Computed properties of Ga4AlBi5 (Imm2)

The starting structure is that of GaBi (F-43m), with 1/5 of the Ga replaced by Al in one ordered arrangement.

How was it computed?
Structure relaxed by PBEsol in a DFT program. Relaxed separately: the machine-learned potential PET-OMat-S.

Computing times, on virtual CPUs of a shared Intel Xeon (Granite Rapids) server
Method | k-points | One run
PBEsol | 7×7×7 | 4.8 min on 2 CPUs
PET-OMat-S | n/a | under 1 s on 1 CPU
One run is the wall time to compute the 10-atom cell from scratch, at fixed geometry with those k-points, plus any analysis of its bands, orbitals and charges, which differs between methods.

The density of states is a broadened average over interpolated bands, and can be 20% or more from the value at the Fermi level itself. The orbitals' densities at the program's own Fermi level add up to more than the PBEsol density of states. Two such values in three are over 10% too low, and some by half.

Where are the atoms?
The crystal is orthorhombic (Imm2). Its primitive cell in POSCAR format:
Ga4AlBi5
1.0
-4.4891 0 0
0 0 -6.3268
2.2446 -11.1981 -3.1634
Al Ga Bi
1 4 5
Direct
0 0.2509 0
0.6003 0.6502 0.2006
0.2004 0.0494 0.4007
0.7996 0.4501 0.5993
0.3997 0.8508 0.7994
0.1005 0.899 0.201
0.6999 0.2991 0.3999
0.3001 0.6989 0.6001
0.8995 0.1 0.799
0.5 0.5016 0

What does the calculation predict?
Formation energy (eV/atom): PBEsol gives 0.067, PET-OMat-S gives 0.057
Volume per atom (Å³): PBEsol gives 31.80, PET-OMat-S gives 33.85
Bulk modulus (GPa): PBEsol gives 42, PET-OMat-S gives 36
Density of states at E_F (states/eV per atom): PBEsol gives 0.08
Shear modulus (GPa): PBEsol gives 20, PET-OMat-S gives 19
Highest phonon at Γ (cm⁻¹): PBEsol gives 277, PET-OMat-S gives 266

It has no band gap in PBEsol.

What is known of its stability?
At 0 K, PBEsol finds no imaginary vibration at the zone centre. In PBEsol it is unstable against its elements.